Computed properties of Mn3Cu3Sn2 (P-6m2)

Mn3Cu3Sn2 was modelled from Mn3Sn (P63/mmc) by making a 1 + 1 superlattice of Mn and Cu (0001) planes.

How was it computed?
Structure relaxed by PBE in the program VASP. Also run on that structure: r2SCAN (VASP). Relaxed separately: the machine-learned potential MACE-MPA-0.

Computing times, on virtual CPUs of a shared server
Method | k-points | One run
PBE (VASP) | 8×8×8 | 2.9 min on 6 CPUs
r2SCAN (VASP) | 8×8×8 | 7.4 min on 12 CPUs
MACE-MPA-0 | n/a | under 1 s on 1 CPU
One run is the wall time to compute the 8-atom cell from scratch, at fixed geometry with those k-points, plus any analysis of its bands, orbitals and charges, which differs between methods.

The density of states is a broadened average over interpolated bands, and can be 20% or more from the value at the Fermi level itself. The formation energy's elemental references include antiferromagnetic fcc Mn. The spins were started parallel, and another order may lie lower.

Where are the atoms?
data_Mn3Cu3Sn2
_symmetry_space_group_name_H-M 'P-6m2'
_symmetry_Int_Tables_number 187
_cell_length_a 5.499
_cell_length_b 5.499
_cell_length_c 4.48
_cell_angle_alpha 90
_cell_angle_beta 90
_cell_angle_gamma 120
loop_
_atom_site_label
_atom_site_fract_x
_atom_site_fract_y
_atom_site_fract_z
Cu1 0.5125 0.025 0
Mn1 0.3442 0.1721 0.5
Sn1 0.3333 0.6667 0.5
Sn2 0 0 0

What does the calculation predict?
Formation energy (eV/atom): PBE gives 0.111, MACE-MPA-0 gives 0.071
Spin moment per atom (μB): PBE gives 0.99, r2SCAN gives 1.39
Volume per atom (Å³): PBE gives 14.67, MACE-MPA-0 gives 15.03
Bulk modulus (GPa): MACE-MPA-0 gives 73
Density of states within 0.4 eV of E_F (states/eV per atom): PBE gives 0.78, r2SCAN gives 0.62

It has no band gap in PBE, and the states at the Fermi level are mainly Mn d.

What is known of its stability?
At 0 K, MACE-MPA-0 finds no imaginary vibration in a supercell of 64 atoms. In PBE it is unstable against its elements.